Relaxed structures: C4H10Se

Hydrostatic pressure was applied to C4H10Se. The atoms and the lattice relaxed at each pressure.

C4H10Se (P21), relaxed in rVV10 (our DFT code):
{"group": "P2_1", "cell": {"a": 5.252, "b": 4.974, "c": 10.69, "beta": 96.58}, "sites": [["C", "2a", 0.1411, 0.4912, 0.3931], ["C", "2a", 0.2639, 0.2235, 0.3629], ["C", "2a", 0.4485, 0.4844, 0.7778], ["C", "2a", 0.4493, 0.2535, 0.2626], ["H", "2a", 0.006, 0.4662, 0.4634], ["H", "2a", 0.0363, 0.5795, 0.3077], ["H", "2a", 0.0835, 0.7413, 0.8694], ["H", "2a", 0.1133, 0.0782, 0.3293], ["H", "2a", 0.2865, 0.6385, 0.4302], ["H", "2a", 0.3296, 0.384, 0.7005], ["H", "2a", 0.3498, 0.3558, 0.1797], ["H", "2a", 0.3656, 0.1364, 0.4494], ["H", "2a", 0.3902, 0.8855, 0.7018], ["H", "2a", 0.3952, 0.8486, 0.1864], ["Se", "2a", 0.2434, 0.513, 0.924]]}

C4H10Se (P21), relaxed in r2SCAN+D3(BJ) (our DFT code):
{"group": "P2_1", "cell": {"a": 5.3, "b": 4.991, "c": 10.643, "beta": 95.76}, "sites": [["C", "2a", 0.1438, 0.4901, 0.393], ["C", "2a", 0.2648, 0.2244, 0.3629], ["C", "2a", 0.448, 0.4862, 0.7761], ["C", "2a", 0.4498, 0.2537, 0.2629], ["H", "2a", 0.0097, 0.4664, 0.4635], ["H", "2a", 0.0423, 0.5768, 0.3081], ["H", "2a", 0.0875, 0.7373, 0.8656], ["H", "2a", 0.1174, 0.0805, 0.3295], ["H", "2a", 0.2863, 0.636, 0.4292], ["H", "2a", 0.3356, 0.3877, 0.6979], ["H", "2a", 0.3546, 0.3537, 0.1799], ["H", "2a", 0.3626, 0.1381, 0.449], ["H", "2a", 0.3934, 0.885, 0.7019], ["H", "2a", 0.399, 0.8516, 0.1885], ["Se", "2a", 0.2404, 0.5118, 0.919]]}

C4H10Se (P21), relaxed in HSE06+D3(BJ) (VASP):
{"group": "P2_1", "cell": {"a": 5.279, "b": 4.993, "c": 10.641, "beta": 95.61}, "sites": [["C", "2a", 0.1443, 0.4886, 0.3904], ["C", "2a", 0.2663, 0.2242, 0.3601], ["C", "2a", 0.4459, 0.4871, 0.7795], ["C", "2a", 0.4511, 0.2533, 0.2599], ["H", "2a", 0.0097, 0.464, 0.461], ["H", "2a", 0.0421, 0.5758, 0.3057], ["H", "2a", 0.0859, 0.7398, 0.8692], ["H", "2a", 0.1184, 0.0803, 0.3272], ["H", "2a", 0.2866, 0.6349, 0.4267], ["H", "2a", 0.3334, 0.3886, 0.7014], ["H", "2a", 0.3553, 0.353, 0.177], ["H", "2a", 0.3651, 0.1384, 0.4461], ["H", "2a", 0.3914, 0.8844, 0.7053], ["H", "2a", 0.4002, 0.8529, 0.1852], ["Se", "2a", 0.2392, 0.5141, 0.9215]]}

C4H10Se (started in P21), at 1 GPa, relaxed in rVV10 (our DFT code) (doubtful):
30
Lattice="0.0016 -4.86 0.0036 -0.6329 -0.0028 -5.0766 10.4302 0.0073 0.0862" pbc="T T T"
H 0.737 -3.718 -4.954
H 6.38 -2.038 -4.791
C 5.762 -4.836 -4.627
Se 0.281 -0.025 -4.15
C 6.115 -1.322 -4
H 5.461 -4.106 -3.865
H 2.721 -0.653 -3.682
H 5.235 -1.746 -3.491
H 8.116 -0.684 -3.508
H 8.059 -3.212 -3.361
H 2.742 -3.015 -3.441
C 1.964 -0.137 -3.079
C 7.285 -1.209 -3.016
C 2.45 -3.642 -2.585
C 7.771 -2.563 -2.525
H 1.676 -0.784 -2.241
H 6.993 -0.58 -2.161
H 4.502 -4.177 -2.108
H 1.618 -3.116 -2.095
H 7.014 -3.078 -1.92
H 4.278 -1.676 -1.738
C 3.621 -3.753 -1.601
Se 9.455 -2.448 -1.455
C 3.976 -2.405 -0.976
H 3.355 -4.468 -0.809
H 9 -1.28 -0.648
H 3.106 -1.98 -0.452
H 4.8 -2.5 -0.259
H 5.57 -0.07 -0.27
H 7.265 -4.408 -0.075

C4H10Se (started in P21), at 1 GPa, relaxed in r2SCAN+D3(BJ) (our DFT code):
30
Lattice="0.002 -4.8553 0.0038 -0.6024 -0.0025 -5.1144 10.3059 0.0062 0.0398" pbc="T T T"
H 0.788 -3.732 -4.994
H 6.329 -2.025 -4.835
C 5.714 -4.831 -4.671
Se 0.339 -0.033 -4.212
C 6.052 -1.316 -4.052
H 5.416 -4.106 -3.915
H 2.744 -0.644 -3.707
H 5.172 -1.739 -3.56
H 2.749 -3.019 -3.483
H 8.036 -0.688 -3.53
H 7.96 -3.201 -3.396
C 7.2 -1.208 -3.058
C 1.976 -0.133 -3.127
C 2.446 -3.637 -2.634
C 7.669 -2.559 -2.565
H 1.685 -0.774 -2.295
H 1.61 -3.117 -2.163
H 6.897 -0.587 -2.21
H 4.475 -4.168 -2.129
H 6.9 -3.069 -1.984
H 4.232 -1.681 -1.774
C 3.594 -3.745 -1.639
Se 9.306 -2.454 -1.482
C 3.935 -2.405 -1.017
H 3.318 -4.452 -0.853
H 8.858 -1.296 -0.7
H 3.065 -1.987 -0.502
H 4.75 -2.492 -0.301
H 5.499 -0.063 -0.276
H 7.184 -4.411 -0.073

C4H10Se (started in P21), at 1 GPa, relaxed in HSE06+D3(BJ) (VASP):
30
Lattice="0.002 -4.8559 0.0043 -0.5945 -0.0019 -5.076 10.3232 0.0062 0.0207" pbc="T T T"
H 0.765 -3.728 -4.955
H 6.361 -2.02 -4.819
C 5.756 -4.828 -4.646
Se 0.333 -0.041 -4.188
C 6.094 -1.311 -4.033
H 5.458 -4.104 -3.888
H 2.723 -0.656 -3.678
H 2.729 -3.03 -3.476
H 5.214 -1.731 -3.537
H 8.079 -0.691 -3.519
H 8.008 -3.198 -3.398
C 1.955 -0.136 -3.105
C 7.244 -1.213 -3.047
C 2.43 -3.642 -2.621
C 7.716 -2.562 -2.563
H 1.663 -0.77 -2.268
H 1.594 -3.119 -2.154
H 6.947 -0.596 -2.194
H 4.46 -4.161 -2.125
H 6.947 -3.08 -1.988
H 4.216 -1.68 -1.775
C 3.578 -3.741 -1.633
Se 9.339 -2.463 -1.485
C 3.917 -2.402 -1.016
H 3.309 -4.447 -0.844
H 8.908 -1.293 -0.715
H 3.048 -1.982 -0.502
H 4.732 -2.486 -0.299
H 5.533 -0.057 -0.29
H 7.218 -4.405 -0.087

C4H10Se (started in P21), at 2 GPa, relaxed in rVV10 (our DFT code):
30
Lattice="0.002 -4.7862 0.0032 -0.6558 -0.003 -4.9894 10.2649 0.0061 0.1522" pbc="T T T"
H 0.685 -3.649 -4.848
H 6.238 -2.012 -4.692
C 5.635 -4.736 -4.519
Se 0.245 -0.059 -4.077
C 5.973 -1.299 -3.9
H 5.336 -4.007 -3.758
H 2.679 -0.69 -3.595
H 2.705 -2.978 -3.39
H 5.088 -1.72 -3.398
H 7.967 -0.665 -3.394
H 7.914 -3.191 -3.282
C 1.921 -0.164 -3.001
C 7.136 -1.197 -2.911
C 2.409 -3.592 -2.528
C 7.623 -2.555 -2.438
H 1.63 -0.798 -2.155
H 4.458 -4.113 -2.039
H 1.578 -3.059 -2.046
H 6.841 -0.58 -2.05
H 6.865 -3.078 -1.843
H 4.211 -1.614 -1.681
C 3.573 -3.693 -1.539
Se 9.3 -2.446 -1.364
C 3.912 -2.342 -0.919
H 3.307 -4.404 -0.746
H 8.862 -1.25 -0.59
H 3.034 -1.924 -0.402
H 5.469 -0.034 -0.253
H 4.732 -2.428 -0.198
H 7.168 -4.315 -0.048

C4H10Se (started in P21), at 2 GPa, relaxed in r2SCAN+D3(BJ) (our DFT code):
30
Lattice="0.0018 -4.7754 0.0029 -0.6272 -0.0034 -5.023 10.1144 0.0065 0.1142" pbc="T T T"
H 0.727 -3.662 -4.898
H 6.169 -1.998 -4.72
C 5.57 -4.724 -4.554
Se 0.291 -0.062 -4.138
C 5.889 -1.292 -3.937
H 5.273 -3.998 -3.8
H 2.692 -0.683 -3.629
H 5.002 -1.709 -3.456
H 2.711 -2.981 -3.439
H 7.861 -0.665 -3.393
H 7.794 -3.176 -3.3
C 1.926 -0.162 -3.055
C 7.027 -1.195 -2.933
C 2.4 -3.583 -2.582
C 7.499 -2.548 -2.461
H 1.632 -0.788 -2.213
H 4.426 -4.097 -2.057
H 1.565 -3.053 -2.125
H 6.715 -0.59 -2.079
H 6.732 -3.068 -1.886
H 4.154 -1.613 -1.714
C 3.537 -3.68 -1.578
Se 9.136 -2.442 -1.382
C 3.858 -2.337 -0.958
H 3.258 -4.384 -0.792
H 8.7 -1.266 -0.621
H 2.979 -1.929 -0.454
H 5.387 -0.025 -0.255
H 4.666 -2.415 -0.236
H 7.075 -4.312 -0.037

C4H10Se (started in P21), at 3 GPa, relaxed in rVV10 (our DFT code):
30
Lattice="0.0015 -4.7359 0.0028 -0.6627 -0.0034 -4.9429 10.0807 0.0071 0.1921" pbc="T T T"
H 0.65 -3.634 -4.821
H 6.106 -1.982 -4.628
C 5.524 -4.655 -4.447
Se 0.215 -0.092 -4.045
C 5.83 -1.275 -3.835
H 5.223 -3.928 -3.686
H 2.641 -0.734 -3.553
H 2.703 -2.979 -3.4
H 4.929 -1.69 -3.361
H 7.803 -0.638 -3.269
H 7.759 -3.17 -3.234
C 1.889 -0.191 -2.97
C 6.97 -1.193 -2.82
C 2.384 -3.564 -2.527
C 7.463 -2.555 -2.377
H 1.55 -3.008 -2.08
H 1.592 -0.803 -2.111
H 4.424 -4.058 -1.985
H 6.651 -0.606 -1.948
H 6.71 -3.098 -1.793
H 4.129 -1.56 -1.66
C 3.523 -3.644 -1.511
Se 9.139 -2.453 -1.306
C 3.829 -2.286 -0.898
H 3.247 -4.349 -0.717
H 8.704 -1.258 -0.529
H 2.934 -1.88 -0.403
H 5.38 -4.719 -0.24
H 4.635 -2.352 -0.163
H 7.081 -4.246 0

C4H10Se (started in P21), at 3 GPa, relaxed in r2SCAN+D3(BJ) (our DFT code):
30
Lattice="0.0021 -4.7111 0.0032 -0.6439 -0.003 -4.9586 9.9645 0.0058 0.1701" pbc="T T T"
H 0.684 -3.612 -4.831
H 6.052 -1.974 -4.635
C 5.464 -4.636 -4.465
Se 0.251 -0.082 -4.08
C 5.767 -1.272 -3.852
H 5.166 -3.912 -3.712
H 2.644 -0.723 -3.565
H 2.696 -2.961 -3.418
H 4.871 -1.689 -3.389
H 7.721 -0.633 -3.27
H 7.673 -3.145 -3.239
C 1.884 -0.185 -3.001
C 6.889 -1.183 -2.833
C 2.369 -3.541 -2.553
C 7.373 -2.538 -2.387
H 1.536 -2.99 -2.118
H 1.584 -0.791 -2.148
H 4.388 -4.045 -1.997
H 6.562 -0.601 -1.97
H 6.613 -3.075 -1.822
H 4.092 -1.557 -1.674
C 3.492 -3.628 -1.535
Se 9.005 -2.433 -1.308
C 3.795 -2.281 -0.92
H 3.207 -4.329 -0.75
H 8.574 -1.251 -0.555
H 2.907 -1.879 -0.427
H 5.307 -4.703 -0.234
H 4.597 -2.349 -0.192
H 6.995 -4.232 0

C4H10Se (started in P21), at 3 GPa, relaxed in HSE06+D3(BJ) (VASP):
30
Lattice="0.0017 -4.7044 0.0034 -0.6368 -0.0028 -4.9223 9.9658 0.0066 0.1539" pbc="T T T"
H 0.667 -3.603 -4.796
H 6.071 -1.969 -4.62
C 5.491 -4.627 -4.444
Se 0.246 -0.087 -4.054
C 5.792 -1.266 -3.835
H 5.192 -3.903 -3.692
H 2.624 -0.732 -3.535
H 2.674 -2.963 -3.406
H 4.896 -1.679 -3.368
H 7.747 -0.633 -3.261
H 7.704 -3.139 -3.24
C 1.863 -0.188 -2.978
C 6.915 -1.184 -2.825
C 2.353 -3.539 -2.538
C 7.402 -2.537 -2.385
H 1.52 -2.986 -2.104
H 1.561 -0.788 -2.121
H 4.372 -4.032 -1.992
H 6.593 -0.606 -1.958
H 6.642 -3.08 -1.826
H 4.074 -1.551 -1.669
C 3.476 -3.619 -1.526
Se 9.019 -2.434 -1.308
C 3.777 -2.274 -0.915
H 3.197 -4.32 -0.74
H 8.6 -1.244 -0.565
H 2.889 -1.872 -0.422
H 5.327 -4.693 -0.252
H 4.578 -2.341 -0.186
H 7.015 -4.221 -0.015

C4H10Se (started in P21), at 4 GPa, relaxed in rVV10 (our DFT code):
30
Lattice="0.0021 -4.6908 0.0025 -0.6746 -0.0035 -4.8931 9.9699 0.0061 0.2307" pbc="T T T"
H 0.62 -3.593 -4.762
H 6.018 -1.964 -4.57
C 5.447 -4.593 -4.38
Se 0.19 -0.109 -4.003
C 5.738 -1.262 -3.775
H 5.15 -3.869 -3.617
H 2.608 -0.763 -3.501
H 2.689 -2.967 -3.38
H 4.833 -1.676 -3.311
H 7.669 -3.151 -3.189
H 7.701 -0.622 -3.188
C 1.859 -0.209 -2.926
C 6.869 -1.188 -2.752
C 2.36 -3.536 -2.502
C 7.368 -2.551 -2.325
H 1.528 -2.968 -2.068
H 1.557 -0.806 -2.06
H 4.396 -4.021 -1.94
H 6.542 -0.616 -1.875
H 6.618 -3.104 -1.749
H 4.079 -1.523 -1.636
C 3.49 -3.608 -1.478
Se 9.041 -2.446 -1.254
C 3.783 -2.246 -0.872
H 3.211 -4.308 -0.682
H 8.611 -1.239 -0.493
H 2.883 -1.847 -0.384
H 5.319 -4.647 -0.225
H 4.586 -2.302 -0.134
H 7.021 -4.19 0.024

C4H10Se (started in P21), at 4 GPa, relaxed in r2SCAN+D3(BJ) (our DFT code):
30
Lattice="0.0024 -4.6628 0.0029 -0.656 -0.003 -4.8956 9.8678 0.0052 0.207" pbc="T T T"
H 0.652 -3.573 -4.764
H 5.976 -1.952 -4.571
C 5.395 -4.57 -4.387
Se 0.222 -0.1 -4.023
C 5.688 -1.257 -3.784
H 5.104 -3.849 -3.631
H 2.606 -0.757 -3.501
H 2.683 -2.95 -3.392
H 4.789 -1.676 -3.331
H 7.6 -3.123 -3.195
H 7.632 -0.613 -3.183
C 1.851 -0.205 -2.945
C 6.802 -1.176 -2.76
C 2.347 -3.511 -2.52
C 7.295 -2.532 -2.334
H 1.518 -2.945 -2.099
H 1.546 -0.793 -2.083
H 4.36 -4.007 -1.947
H 6.467 -0.613 -1.889
H 6.54 -3.082 -1.777
H 4.045 -1.517 -1.649
C 3.46 -3.588 -1.495
Se 8.925 -2.425 -1.258
C 3.754 -2.237 -0.891
H 3.171 -4.282 -0.707
H 8.496 -1.236 -0.515
H 2.863 -1.84 -0.401
H 5.25 -4.626 -0.218
H 4.556 -2.295 -0.165
H 6.942 -4.17 0.018

C4H10Se (started in P21), at 4 GPa, relaxed in HSE06+D3(BJ) (VASP):
30
Lattice="0.0019 -4.6526 0.0027 -0.6503 -0.0033 -4.8608 9.8632 0.0063 0.1944" pbc="T T T"
H 0.635 -3.562 -4.734
H 5.99 -1.946 -4.555
C 5.414 -4.557 -4.364
Se 0.215 -0.103 -3.999
C 5.706 -1.252 -3.766
H 5.122 -3.837 -3.606
H 2.582 -0.769 -3.468
H 2.666 -2.953 -3.381
H 4.808 -1.668 -3.309
H 7.631 -3.111 -3.2
H 7.651 -0.611 -3.171
C 1.828 -0.207 -2.921
C 6.822 -1.178 -2.749
C 2.33 -3.506 -2.505
C 7.321 -2.53 -2.333
H 1.502 -2.935 -2.089
H 1.518 -0.787 -2.054
H 4.342 -3.995 -1.937
H 6.491 -0.621 -1.874
H 6.566 -3.088 -1.785
H 4.026 -1.51 -1.644
C 3.442 -3.578 -1.484
Se 8.933 -2.423 -1.26
C 3.734 -2.229 -0.886
H 3.157 -4.27 -0.694
H 8.513 -1.229 -0.523
H 2.844 -1.83 -0.397
H 5.262 -4.61 -0.23
H 4.537 -2.284 -0.158
H 6.954 -4.154 0.006
